Relaxed structures: HfTi2VO8

In HfTi2VO8, every Ti atom was replaced by Mo, Ru or W. Each began in the structure of HfTi2VO8, and the atoms and the lattice relaxed within its symmetry.

HfTi2VO8 (P-4m2), spin-polarized, unstable to distortion according to a learned potential, relaxed in r2SCAN (VASP):
{"group": "P-4m2", "cell": {"a": 3.821, "c": 9.735}, "sites": [["Hf", "1b", 0.5, 0.5, 0], ["O", "2e", 0, 0, 0.302], ["O", "2f", 0.5, 0.5, 0.2218], ["O", "2g", 0, 0.5, 0.0596], ["O", "2g", 0, 0.5, 0.4684], ["Ti", "2g", 0, 0.5, 0.2647], ["V", "1d", 0, 0, 0.5]]}

HfMo2VO8 (P-4m2), spin-polarized, unstable to distortion according to a learned potential, relaxed in PBEsol (VASP) (doubtful):
{"group": "P-4m2", "cell": {"a": 3.892, "c": 9.096}, "sites": [["Hf", "1b", 0.5, 0.5, 0], ["Mo", "2g", 0, 0.5, 0.2859], ["O", "2e", 0, 0, 0.2791], ["O", "2f", 0.5, 0.5, 0.2394], ["O", "2g", 0, 0.5, 0.0568], ["O", "2g", 0, 0.5, 0.5], ["V", "1d", 0, 0, 0.5]]}

HfRu2VO8 (P-4m2), relaxed in PBEsol (VASP):
{"group": "P-4m2", "cell": {"a": 3.807, "c": 9.983}, "sites": [["Hf", "1b", 0.5, 0.5, 0], ["O", "2e", 0, 0, 0.3122], ["O", "2f", 0.5, 0.5, 0.2186], ["O", "2g", 0, 0.5, 0.0602], ["O", "2g", 0, 0.5, 0.4666], ["Ru", "2g", 0, 0.5, 0.2647], ["V", "1d", 0, 0, 0.5]]}

HfW2VO8 (P-4m2), spin-polarized, unstable to distortion according to a learned potential, relaxed in PBEsol (VASP) (doubtful):
{"group": "P-4m2", "cell": {"a": 3.909, "c": 9.041}, "sites": [["Hf", "1b", 0.5, 0.5, 0], ["O", "2e", 0, 0, 0.2752], ["O", "2f", 0.5, 0.5, 0.2408], ["O", "2g", 0, 0.5, 0.0566], ["O", "2g", 0, 0.5, 0.5016], ["V", "1d", 0, 0, 0.5], ["W", "2g", 0, 0.5, 0.2884]]}

HfW2VO8 (P-4m2), held on the lattice of HfTi2VO8, spin-polarized, relaxed in r2SCAN (VASP):
{"group": "P-4m2", "cell": {"a": 3.821, "c": 9.735}, "sites": [["Hf", "1b", 0.5, 0.5, 0], ["O", "2e", 0, 0, 0.2816], ["O", "2f", 0.5, 0.5, 0.2273], ["O", "2g", 0, 0.5, 0.06], ["O", "2g", 0, 0.5, 0.4764], ["V", "1d", 0, 0, 0.5], ["W", "2g", 0, 0.5, 0.2795]]}

HfW2VO8 (P-4m2), held on the lattice of HfTi2VO8, spin-polarized, relaxed in PBEsol (VASP) (doubtful):
{"group": "P-4m2", "cell": {"a": 3.81, "c": 9.694}, "sites": [["Hf", "1b", 0.5, 0.5, 0], ["O", "2e", 0, 0, 0.2857], ["O", "2f", 0.5, 0.5, 0.2311], ["O", "2g", 0, 0.5, 0.0685], ["O", "2g", 0, 0.5, 0.4975], ["V", "1d", 0, 0, 0.5], ["W", "2g", 0, 0.5, 0.2931]]}
